Relaxed structures: CaSnN2

In CaSnN2, every N atom was replaced by P or As. Each began in the structure of CaSnN2, and the atoms and the lattice relaxed within its symmetry.

CaSnN2 (I-42d), relaxed in vdW-DF-cx (VASP):
{"group": "I-42d", "cell": {"a": 5.696, "c": 7.663}, "sites": [["Ca", "4a", 0, 0, 0], ["N", "8d", 0.2066, 0.75, 0.625], ["Sn", "4b", 0, 0, 0.5]]}

CaSnN2 (I-42d), relaxed in r2SCAN+D3(BJ)-ATM (our DFT code):
{"group": "I-42d", "cell": {"a": 5.654, "c": 7.782}, "sites": [["Ca", "4a", 0, 0, 0], ["N", "8d", 0.2042, 0.75, 0.625], ["Sn", "4b", 0, 0, 0.5]]}

CaSnP2 (I-42d), unstable to distortion according to a learned potential, relaxed in PBEsol (our DFT code):
{"group": "I-42d", "cell": {"a": 6.855, "c": 8.789}, "sites": [["Ca", "4a", 0, 0, 0], ["P", "8d", 0.2093, 0.75, 0.625], ["Sn", "4b", 0, 0, 0.5]]}

CaSnP2 (I-42d), unstable to distortion according to a learned potential, relaxed in HSE06 (our DFT code):
{"group": "I-42d", "cell": {"a": 6.783, "c": 9.434}, "sites": [["Ca", "4a", 0, 0, 0], ["P", "8d", 0.2063, 0.75, 0.625], ["Sn", "4b", 0, 0, 0.5]]}

CaSnP2 (I-42d), unstable to distortion according to a learned potential, relaxed in LDA (CP2K):
{"group": "I-42d", "cell": {"a": 6.792, "c": 8.725}, "sites": [["Ca", "4a", 0, 0, 0], ["P", "8d", 0.2076, 0.75, 0.625], ["Sn", "4b", 0, 0, 0.5]]}

CaSnAs2 (I-42d), unstable to distortion according to a learned potential, relaxed in PBEsol (our DFT code):
{"group": "I-42d", "cell": {"a": 7.071, "c": 9.101}, "sites": [["As", "8d", 0.2125, 0.75, 0.625], ["Ca", "4a", 0, 0, 0], ["Sn", "4b", 0, 0, 0.5]]}

CaSnAs2 (I-42d), unstable to distortion according to a learned potential, relaxed in vdW-DF-cx (VASP) (doubtful: it relaxed to a cell whose proportions differ from the given one's by over 8%):
{"group": "I-42d", "cell": {"a": 7.149, "c": 8.873}, "sites": [["As", "8d", 0.2126, 0.75, 0.625], ["Ca", "4a", 0, 0, 0], ["Sn", "4b", 0, 0, 0.5]]}

CaSnAs2 (I-42d), unstable to distortion according to a learned potential, relaxed in r2SCAN+D3(BJ)-ATM (our DFT code):
{"group": "I-42d", "cell": {"a": 7.034, "c": 9.364}, "sites": [["As", "8d", 0.2112, 0.75, 0.625], ["Ca", "4a", 0, 0, 0], ["Sn", "4b", 0, 0, 0.5]]}

CaSnAs2 (I-42d), unstable to distortion according to a learned potential, relaxed in HSE06 (our DFT code):
{"group": "I-42d", "cell": {"a": 6.976, "c": 9.906}, "sites": [["As", "8d", 0.2097, 0.75, 0.625], ["Ca", "4a", 0, 0, 0], ["Sn", "4b", 0, 0, 0.5]]}

CaSnAs2 (I-42d), unstable to distortion according to a learned potential, relaxed in LDA (CP2K):
{"group": "I-42d", "cell": {"a": 6.977, "c": 9.115}, "sites": [["As", "8d", 0.2116, 0.75, 0.625], ["Ca", "4a", 0, 0, 0], ["Sn", "4b", 0, 0, 0.5]]}
